Relaxed structures: Ag2Cu3

Films of Ag2Cu3 were cut with (100), (110) or (101) faces. Each has the bulk's composition, and bare surfaces. The in-plane lattice was held at the bulk's, and all atoms relaxed.

The (100) surface of Ag2Cu3 (P4/mmm), 9.8 Å film, relaxed in r2SCAN:
35
Lattice="2.8265 0 0 0 17.2899 0 0 0 21.3606" pbc="T T F"
Ag 1.413 4.437 6.411
Ag 1.413 12.853 6.411
Cu 1.413 8.645 6.451
Cu 1.413 1.54 6.785
Cu 1.413 15.75 6.785
Ag 0 6.73 7.5
Ag 0 10.56 7.5
Cu 0 0 8.04
Cu 0 3.041 8.107
Cu 0 14.249 8.107
Cu 1.413 8.645 8.902
Ag 1.413 5.017 9.287
Ag 1.413 12.273 9.287
Cu 1.413 1.534 9.398
Cu 1.413 15.756 9.398
Cu 0 0 10.68
Cu 0 3.149 10.68
Ag 0 7.181 10.68
Ag 0 10.109 10.68
Cu 0 14.141 10.68
Cu 1.413 1.534 11.963
Cu 1.413 15.756 11.963
Ag 1.413 5.017 12.074
Ag 1.413 12.273 12.074
Cu 1.413 8.645 12.459
Cu 0 0 13.321
Cu 0 3.041 13.254
Cu 0 14.249 13.254
Ag 0 6.73 13.861
Ag 0 10.56 13.861
Cu 1.413 1.54 14.575
Cu 1.413 15.75 14.575
Cu 1.413 8.645 14.91
Ag 1.413 4.437 14.95
Ag 1.413 12.853 14.95

The (100) surface of Ag2Cu3 (P4/mmm), 9.8 Å film, relaxed in PBEsol:
35
Lattice="2.7869 0 0 0 17.3743 0 0 0 21.3606" pbc="T T F"
Ag 1.393 4.509 6.476
Cu 1.393 8.687 6.499
Ag 1.393 12.865 6.476
Cu 1.393 1.595 6.83
Cu 1.393 15.78 6.83
Ag 0 6.782 7.562
Ag 0 10.593 7.562
Cu 0 0 8.048
Cu 0 3.098 8.148
Cu 0 14.276 8.148
Cu 1.393 8.687 8.944
Ag 1.393 5.062 9.307
Ag 1.393 12.312 9.307
Cu 1.393 1.55 9.407
Cu 1.393 15.824 9.407
Cu 0 0 10.68
Cu 0 3.188 10.68
Ag 0 7.206 10.68
Ag 0 10.169 10.68
Cu 0 14.186 10.68
Cu 1.393 1.55 11.954
Cu 1.393 15.824 11.954
Ag 1.393 5.062 12.054
Ag 1.393 12.312 12.054
Cu 1.393 8.687 12.416
Cu 0 3.098 13.213
Cu 0 14.276 13.213
Cu 0 0 13.313
Ag 0 6.782 13.798
Ag 0 10.593 13.798
Cu 1.393 1.595 14.53
Cu 1.393 15.78 14.53
Ag 1.393 4.509 14.884
Cu 1.393 8.687 14.862
Ag 1.393 12.865 14.884

The (110) surface of Ag2Cu3 (P4/mmm), 7.9 Å film, relaxed in r2SCAN:
40
Lattice="17.2899 0 0 0 3.9973 0 0 0 18.9118" pbc="T T F"
Ag 4.629 0 6.35
Ag 12.661 0 6.35
Ag 6.863 1.999 6.438
Ag 10.427 1.999 6.438
Cu 1.42 0 6.493
Cu 15.87 0 6.493
Cu 2.809 1.999 6.541
Cu 14.481 1.999 6.541
Cu 0 1.999 6.556
Cu 8.645 0 6.724
Cu 2.934 0 8.417
Cu 14.356 0 8.417
Ag 4.699 1.999 8.407
Ag 12.591 1.999 8.407
Cu 0 0 8.452
Ag 6.751 0 8.454
Ag 10.539 0 8.454
Cu 1.467 1.999 8.526
Cu 8.645 1.999 8.472
Cu 15.823 1.999 8.526
Cu 1.467 0 10.386
Cu 8.645 0 10.44
Cu 15.823 0 10.386
Ag 4.699 0 10.505
Ag 12.591 0 10.505
Cu 0 1.999 10.46
Cu 2.934 1.999 10.495
Ag 6.751 1.999 10.458
Ag 10.539 1.999 10.458
Cu 14.356 1.999 10.495
Cu 8.645 1.999 12.188
Cu 0 0 12.355
Cu 2.809 0 12.371
Cu 14.481 0 12.371
Cu 1.42 1.999 12.419
Cu 15.87 1.999 12.419
Ag 6.863 0 12.474
Ag 10.427 0 12.474
Ag 4.629 1.999 12.561
Ag 12.661 1.999 12.561

The (110) surface of Ag2Cu3 (P4/mmm), 7.9 Å film, relaxed in PBEsol:
40
Lattice="17.3743 0 0 0 3.9413 0 0 0 18.9118" pbc="T T F"
Ag 4.73 0 6.4
Ag 12.644 0 6.4
Ag 6.905 1.971 6.449
Ag 10.469 1.971 6.449
Cu 1.465 0 6.584
Cu 15.909 0 6.584
Cu 0 1.971 6.622
Cu 2.911 1.971 6.596
Cu 14.463 1.971 6.596
Cu 8.687 0 6.695
Cu 3.03 0 8.448
Cu 14.344 0 8.448
Ag 4.804 1.971 8.422
Ag 12.57 1.971 8.422
Cu 0 0 8.494
Ag 6.833 0 8.456
Ag 10.542 0 8.456
Cu 1.517 1.971 8.532
Cu 8.687 1.971 8.46
Cu 15.857 1.971 8.532
Cu 1.517 0 10.379
Cu 15.857 0 10.379
Cu 0 1.971 10.418
Ag 4.804 0 10.49
Cu 8.687 0 10.452
Ag 12.57 0 10.49
Cu 3.03 1.971 10.464
Ag 6.833 1.971 10.456
Ag 10.542 1.971 10.456
Cu 14.344 1.971 10.464
Cu 8.687 1.971 12.217
Cu 0 0 12.29
Cu 2.911 0 12.315
Cu 14.463 0 12.315
Cu 1.465 1.971 12.328
Cu 15.909 1.971 12.328
Ag 6.905 0 12.463
Ag 10.469 0 12.463
Ag 4.73 1.971 12.512
Ag 12.644 1.971 12.512

The (101) surface of Ag2Cu3 (P4/mmm), 8.3 Å film, relaxed in r2SCAN:
30
Lattice="17.5194 0 0 0 2.8265 0 0 0 20.7868" pbc="T T F"
Ag 10.332 0 6.641
Cu 1.326 1.413 6.606
Ag 4.265 1.413 6.958
Cu 14.42 0 7.218
Cu 17.005 0 7.447
Cu 8.366 1.413 7.813
Ag 12.366 1.413 8.118
Cu 2.419 0 8.199
Ag 6.277 0 8.568
Cu 15.5 1.413 8.787
Cu 0.666 1.413 9.149
Ag 9.954 0 9.384
Ag 3.976 1.413 9.812
Cu 13.861 0 9.989
Cu 16.641 0 10.393
Cu 7.881 1.413 10.393
Cu 1.901 0 10.797
Ag 11.785 1.413 10.975
Ag 5.808 0 11.403
Cu 15.096 1.413 11.638
Cu 0.262 1.413 12
Ag 9.485 0 12.219
Cu 13.343 0 12.588
Ag 3.396 1.413 12.669
Cu 7.396 1.413 12.974
Cu 16.276 0 13.34
Cu 1.342 0 13.569
Ag 11.497 1.413 13.828
Ag 5.43 0 14.146
Cu 14.436 1.413 14.181

The (101) surface of Ag2Cu3 (P4/mmm), 8.3 Å film, relaxed in PBEsol:
30
Lattice="17.5964 0 0 0 2.7869 0 0 0 20.7868" pbc="T T F"
Ag 10.352 0 6.676
Cu 1.31 1.393 6.68
Ag 4.296 1.393 7.012
Cu 14.422 0 7.264
Cu 17.033 0 7.484
Cu 8.382 1.393 7.822
Ag 12.363 1.393 8.145
Cu 2.462 0 8.248
Ag 6.302 0 8.594
Cu 15.533 1.393 8.824
Cu 0.676 1.393 9.168
Ag 9.979 0 9.384
Ag 4.038 1.393 9.826
Cu 13.864 0 9.986
Cu 16.714 0 10.393
Cu 7.916 1.393 10.393
Cu 1.967 0 10.801
Ag 11.793 1.393 10.961
Ag 5.852 0 11.403
Cu 15.155 1.393 11.619
Cu 0.298 1.393 11.963
Ag 9.529 0 12.193
Cu 13.369 0 12.539
Ag 3.468 1.393 12.642
Cu 7.449 1.393 12.965
Cu 16.394 0 13.303
Cu 1.409 0 13.522
Ag 11.535 1.393 13.775
Ag 5.479 0 14.111
Cu 14.522 1.393 14.107
